Computed properties of Mn2Li3Au3 (Pmmm)

This crystal was built from Mn2Pd3Cu3 (Pmmm) by replacing Cu by Au, then replacing Pd by Li.

How was it computed?
PBEsol: plane-wave DFT (our DFT code), gave the structure
HSE06: hybrid DFT (our DFT code), relaxed for itself
r2SCAN+SOC: meta-GGA DFT (VASP), at the PBEsol geometry

Computing times, on virtual CPUs of a shared AMD EPYC server
Method | k-points | One run
PBEsol (our DFT code) | 9×9×5 | 74 s on 1 CPU
r2SCAN+SOC (VASP) | 9×9×5 | not given
r2SCAN (our DFT code) | 9×9×5 | 69 s on 1 CPU
HSE06 (our DFT code) | 7×7×4 | 54 s on 8 CPUs
HISS (our DFT code) | 7×7×4 | 94 s on 8 CPUs
PBEsol+DMFT (w2dynamics) | 10×8×4 | not given
One run is the wall time to compute the 8-atom cell from scratch, at fixed geometry with those k-points, plus any analysis of its bands, orbitals and charges, which differs between methods. DMFT's k-points and times are for primitive cells, which can have fewer atoms, and one run covers its bands and all the iterations of its loop.

The cell's proportions changed by 37% as it relaxed. PBEsol: This metal's shear constants change too much with the k-mesh or smearing to give. The formation energy's elemental references include antiferromagnetic fcc Mn. HSE06 tends to make a metal's bands too wide and its moments too large, so a GGA is often nearer to measurement. Bulk Mn2Li3Au3 was computed with parallel spins. At its relaxed geometry under PBEsol, the lower of two antiparallel starts ends about 20 meV per magnetic atom lower, so the moment, gap and stability given are not the ground state's. A review of the runs doubts the bulk modulus from PBEsol (our DFT code), as the k-mesh, or the interpolation on it, may be too coarse.

Where are the atoms?
The crystal is orthorhombic, Pmmm (No. 47), with a = 3.277 Å, b = 4.223 Å, c = 8.693 Å. Its sites are Mn 2q (0, 0, 0.255); Au 1d (1/2, 0, 1/2), 2t (1/2, 1/2, 0.243); Li 1e (0, 1/2, 0), 1g (0, 1/2, 1/2), 1b (1/2, 0, 0).

What is known of its stability?
At 0 K, the machine-learned potential MACE-MPA-0 finds a vibration that is very soft or unstable.

What does the calculation predict?
Property | Method and value
Formation energy (eV/atom) | PBEsol gives −0.134, HSE06 gives −0.353
Spin moment per atom (μB) | PBEsol gives 0.99, HSE06 gives 1.17, r2SCAN+SOC gives 1.05
Volume per atom (Å³) | PBEsol gives 15.04, HSE06 gives 16.56
Bulk modulus (GPa) | PBEsol gives 54

It has no band gap in PBEsol. It has none in HSE06 or HISS either. Dynamical mean-field theory (PBEsol+DMFT in w2dynamics; U = 6 eV and J = 0.76 eV on Mn d) describes the paramagnet at 600 K. Such results depend on U and J. The paramagnet is a metal whose carriers scatter strongly off the large moments of Mn, so no mass enhancement is given. It has unscreened d moments of up to 3.7 μB.